LiNa7O4 (C2/m)

LiNa7O4 was modelled from LiAg7O4 (C2/m; itself made from Ag2O by substitution) by replacing Ag by Na.

VASP relaxed the cell in PBEsol, with PBE PAW potentials (Li_sv, O, Na_pv), a 520 eV cutoff, Gaussian smearing of 0.02 eV. That geometry also served for mBJ (VASP). A copy was also relaxed with the machine-learned potential MACE-MPA-0.

Computing times, on virtual CPUs of a shared server
Method | k-points | One run
PBEsol (VASP) | 5×5×3 | 3.6 min on 1 CPU
mBJ (VASP) | 5×5×3 | 3.5 min on 4 CPUs
MACE-MPA-0 | n/a | under 1 s on 1 CPU
One run is the wall time to compute the 12-atom cell from scratch, at fixed geometry with those k-points, plus any analysis of its bands, orbitals and charges, which differs between methods.

An atom moved by 1.3 Å as the cell relaxed, so its bonds may not be those that it was built with. The cell's proportions changed by 43% as it relaxed. A machine-learned potential finds that this structure, once disturbed, distorts and gains at least 73 meV per atom.

The crystal is monoclinic, C2/m (No. 12), with a = 5.733 Å, b = 5.766 Å, c = 11.054 Å, β = 94.2°. Its sites are Li 2c (0, 0, 1/2); O 4i (0.206, 0, 0.6290), 4i (0.271, 0, 0.1490); Na 2a (0, 0, 0), 8j (0.036, 0.248, 0.2595), 2b (0, 1/2, 0), 2d (0, 1/2, 1/2).

At 0 K, PBEsol finds it unstable, with imaginary vibration at the zone centre (down to 112i cm⁻¹).

Property | Method and value
Band gap (eV) | PBEsol gives 1.31, mBJ gives 4.18
Formation energy (eV/atom) | PBEsol gives −1.211, MACE-MPA-0 gives −1.279
Volume per atom (Å³) | PBEsol gives 15.19, MACE-MPA-0 gives 15.78
Harmonic-mean electron mass (m_e) | PBEsol gives 0.317, mBJ gives 0.608
Highest TO phonon at Γ (cm⁻¹) | PBEsol gives 793, MACE-MPA-0 gives 753

In PBEsol the gap is direct; the valence edge is mainly O p; the conduction edge is mainly Na s and O s. Local-orbital PBEsol+U+D3 in the program SIESTA has no result, as its relaxation didn't settle in 14 steps.